Li2SrAsH (Cmcm)

The starting structure is a calculated one from the Alexandria database (agm005009097).

The geometry is from HSE06 (our DFT code, 420 eV cutoff) under symmetry constraints. Single-point runs followed with the hybrid HISS (our DFT code). Values from r2SCAN (our DFT code) and the machine-learned potential PET-OMat-S follow a separate relaxation.

Computing times, on virtual CPUs of a shared Intel Xeon server
Method | k-points | One run
HSE06 (our DFT code) | 7×7×4 | 64 s on 4 CPUs
HSE06 (VASP) | 4×4×2 | not given
r2SCAN (our DFT code) | 7×7×4 | 72 s on 1 CPU
r2SCAN+SOC (our DFT code) | 7×7×4 | 1.7 min on 1 CPU
HISS (our DFT code) | 4×4×2 | 54 s on 1 CPU
PET-OMat-S | n/a | under 1 s on 1 CPU
One run is the wall time to compute the 10-atom cell from scratch, at fixed geometry with those k-points, plus any analysis of its bands, orbitals and charges, which differs between methods. Semilocal runs correct the energies, forces and stresses of HSE06 (VASP) and HISS (our DFT code) for a coarse k-mesh, and a single run's time leaves them out.

HISS is a doubly range-separated hybrid on PBE, with exact exchange only at middle range.

Band gap (eV): HSE06 gives 1.86, r2SCAN gives 1.63, HISS gives 2.12
Formation energy (eV/atom): HSE06 gives −0.848, r2SCAN gives −0.893, PET-OMat-S gives −0.766
Volume per atom (Å³): HSE06 gives 17.15, r2SCAN gives 17.23, PET-OMat-S gives 17.45
Bulk modulus (GPa): PET-OMat-S gives 37
Harmonic-mean electron mass (m_e): r2SCAN gives 0.785, HISS gives 0.740
Harmonic-mean hole mass (m_e): r2SCAN gives 0.40, HISS gives 0.40
Shear modulus (GPa): PET-OMat-S gives 30
Debye temperature from elasticity (K): PET-OMat-S gives 377

In HSE06 the gap is indirect; the valence edge is mainly As p. Local-orbital PBEsol in the program CP2K disagrees on the band gap, giving 1.04 eV. All-electron LDA (VWN) in the program FLEUR disagrees on the band gap, giving 1.06 eV.

At 0 K, PBEsol in our DFT code finds no imaginary vibration at the zone centre.

data_Li2SrAsH
_symmetry_space_group_name_H-M 'Cmcm'
_symmetry_Int_Tables_number 63
_cell_length_a 4.229
_cell_length_b 11.107
_cell_length_c 7.304
_cell_angle_alpha 90
_cell_angle_beta 90
_cell_angle_gamma 90
loop_
_atom_site_label
_atom_site_fract_x
_atom_site_fract_y
_atom_site_fract_z
H1 0 0 0
Li1 0 0.1661 0.5625
As1 0 0.2846 0.25
Sr1 0 0.5658 0.25